Relaxed structures: SnSi3C2Ge2

In SnSi3C2Ge2, every Sn atom was replaced by Zr, Hf, Ta or Pb. Each began in the structure of SnSi3C2Ge2, and the atoms and the lattice relaxed within its symmetry.

SnSi3C2Ge2 (P3m1), unstable to distortion according to a learned potential, relaxed in rVV10:
{"group": "P3m1", "cell": {"a": 3.2, "c": 15.06}, "sites": [["C", "1a", 0, 0, 0.4328], ["C", "1b", "1/3", "2/3", 0.2665], ["Ge", "1a", 0, 0, 0.0666], ["Ge", "1c", "2/3", "1/3", 0.8011], ["Si", "1a", 0, 0, 0.2313], ["Si", "1b", "1/3", "2/3", 0.3992], ["Si", "1c", "2/3", "1/3", 0.9639], ["Sn", "1a", 0, 0, 0.5905]]}

PbSi3C2Ge2 (P3m1), unstable to distortion according to a learned potential, relaxed in rVV10:
{"group": "P3m1", "cell": {"a": 3.225, "c": 15.258}, "sites": [["C", "1a", 0, 0, 0.4268], ["C", "1b", "1/3", "2/3", 0.2639], ["Ge", "1a", 0, 0, 0.0676], ["Ge", "1c", "2/3", "1/3", 0.808], ["Pb", "1a", 0, 0, 0.5912], ["Si", "1a", 0, 0, 0.2304], ["Si", "1b", "1/3", "2/3", 0.3955], ["Si", "1c", "2/3", "1/3", 0.9685]]}
